Relaxed structures: Rb3KZnP2

The amount of Se in Rb3KZnP2 was varied, by putting it in place of one P atom (5-fold site) in cells of 28 and 14 atoms. In each cell the atoms and the lattice relaxed.

Rb3KZnP2 (R3m), relaxed in r2SCAN (VASP):
{"group": "R3m", "cell": {"a": 5.864, "c": 26.368}, "sites": [["K", "3a", 0, 0, 0.7919], ["P", "3a", 0, 0, 0.0827], ["P", "3a", 0, 0, 0.916], ["Rb", "3a", 0, 0, 0.2088], ["Rb", "3a", 0, 0, 0.3824], ["Rb", "3a", 0, 0, 0.6187], ["Zn", "3a", 0, 0, 0.9993]]}

Rb3KZnP2 (R3m), relaxed in PBEsol (Quantum ESPRESSO):
{"group": "R3m", "cell": {"a": 5.776, "c": 26.118}, "sites": [["K", "3a", 0, 0, 0.7916], ["P", "3a", 0, 0, 0.0837], ["P", "3a", 0, 0, 0.9153], ["Rb", "3a", 0, 0, 0.2089], ["Rb", "3a", 0, 0, 0.3832], ["Rb", "3a", 0, 0, 0.6178], ["Zn", "3a", 0, 0, 0.9994]]}

Rb3KZnP2 (R3m), relaxed in LDA (CP2K):
{"group": "R3m", "cell": {"a": 5.687, "c": 25.822}, "sites": [["K", "3a", 0, 0, 0.2084], ["P", "3a", 0, 0, 0.0852], ["P", "3a", 0, 0, 0.9158], ["Rb", "3a", 0, 0, 0.3809], ["Rb", "3a", 0, 0, 0.6182], ["Rb", "3a", 0, 0, 0.7909], ["Zn", "3a", 0, 0, 0.0006]]}

Se substituting for P (5-fold site) in Rb3KZnP2 (R3m), 12.5% Se, relaxed in r2SCAN (VASP):
{"group": "R3m", "cell": {"a": 11.831, "c": 26.621}, "sites": [["K", "3a", 0, 0, 0.7911], ["K", "9b", 0.1753, 0.3505, 0.1274], ["P", "3a", 0, 0, 0.9158], ["P", "9b", 0.0003, 0.5001, 0.9169], ["P", "9b", 0.001, 0.5005, 0.0827], ["Rb", "3a", 0, 0, 0.2109], ["Rb", "3a", 0, 0, 0.3789], ["Rb", "3a", 0, 0, 0.617], ["Rb", "9b", 0.0006, 0.5003, 0.2091], ["Rb", "9b", 0.004, 0.502, 0.3851], ["Rb", "9b", 0.1683, 0.3367, 0.9478], ["Se", "3a", 0, 0, 0.0838], ["Zn", "3a", 0, 0, 0.9966], ["Zn", "9b", 0.1668, 0.3335, 0.333]]}

Se substituting for P (5-fold site) in Rb3KZnP2 (R3m), 12.5% Se, relaxed in PBEsol (Quantum ESPRESSO):
{"group": "R3m", "cell": {"a": 11.65, "c": 26.366}, "sites": [["K", "3a", 0, 0, 0.7908], ["K", "9b", 0.1751, 0.3502, 0.1272], ["P", "3a", 0, 0, 0.915], ["P", "9b", 0.0004, 0.5002, 0.9161], ["P", "9b", 0.0007, 0.5004, 0.0836], ["Rb", "3a", 0, 0, 0.2109], ["Rb", "3a", 0, 0, 0.3797], ["Rb", "3a", 0, 0, 0.6162], ["Rb", "9b", 0.0004, 0.5002, 0.2091], ["Rb", "9b", 0.0042, 0.5021, 0.3854], ["Rb", "9b", 0.1682, 0.3365, 0.9476], ["Se", "3a", 0, 0, 0.0845], ["Zn", "3a", 0, 0, 0.9966], ["Zn", "9b", 0.1668, 0.3337, 0.333]]}

Se substituting for P (5-fold site) in Rb3KZnP2 (R3m), 12.5% Se, relaxed in LDA (CP2K):
{"group": "R3m", "cell": {"a": 11.472, "c": 26.055}, "sites": [["K", "3a", 0, 0, 0.7907], ["K", "9b", 0.174, 0.348, 0.1268], ["P", "3a", 0, 0, 0.9146], ["P", "9b", 0.0002, 0.5001, 0.9155], ["P", "9b", 0.0006, 0.5003, 0.084], ["Rb", "3a", 0, 0, 0.2115], ["Rb", "3a", 0, 0, 0.3787], ["Rb", "3a", 0, 0, 0.6174], ["Rb", "9b", 0.0006, 0.5003, 0.2094], ["Rb", "9b", 0.0033, 0.5016, 0.3842], ["Rb", "9b", 0.1681, 0.3362, 0.9486], ["Se", "3a", 0, 0, 0.0857], ["Zn", "3a", 0, 0, 0.997], ["Zn", "9b", 0.1669, 0.3339, 0.333]]}

Se substituting for P (5-fold site) in Rb3KZnP2 (R3m), 25% Se, relaxed in r2SCAN (VASP):
14
Lattice="2.9713 5.1464 0 -2.9713 5.1464 0 0 3.4309 17.9889" pbc="T T T"
Rb 0 3.431 1.421
Se 0 10.293 2.197
K 0 6.862 3.632
Rb 0 10.293 5.804
P 0 6.862 6.847
Rb 0 3.431 7.703
Zn 0 6.862 9.047
Rb 0 10.293 10.364
P 0 6.862 11.252
K 0 3.431 12.278
Rb 0 6.862 14.56
P 0 3.431 15.649
Rb 0 10.293 16.342
Zn 0 3.431 17.821

Se substituting for P (5-fold site) in Rb3KZnP2 (R3m), 25% Se, relaxed in PBEsol (Quantum ESPRESSO):
14
Lattice="2.9285 5.0724 0 -2.9285 5.0724 0 0 3.3816 17.8042" pbc="T T T"
Rb 0 3.382 1.383
Se 0 10.145 2.205
K 0 6.763 3.569
Rb 0 10.145 5.755
P 0 6.763 6.744
Rb 0 3.382 7.625
Zn 0 6.763 8.946
Rb 0 10.145 10.288
P 0 6.763 11.151
K 0 3.382 12.15
Rb 0 6.763 14.409
P 0 3.382 15.473
Rb 0 10.145 16.186
Zn 0 3.382 17.647

Se substituting for P (5-fold site) in Rb3KZnP2 (R3m), 25% Se, relaxed in LDA (CP2K):
14
Lattice="2.874 4.978 0 -2.874 4.978 0 0 3.3186 17.4138" pbc="T T T"
Rb 0 3.319 1.227
Se 0 9.956 2.267
K 0 6.637 3.4
Rb 0 9.956 5.626
P 0 6.637 6.538
Rb 0 3.319 7.495
Zn 0 6.637 8.728
Rb 0 9.956 10.048
P 0 6.637 10.921
K 0 3.319 11.92
Rb 0 6.637 14.132
P 0 3.319 15.159
Rb 0 9.956 15.814
Zn 0 3.319 17.331
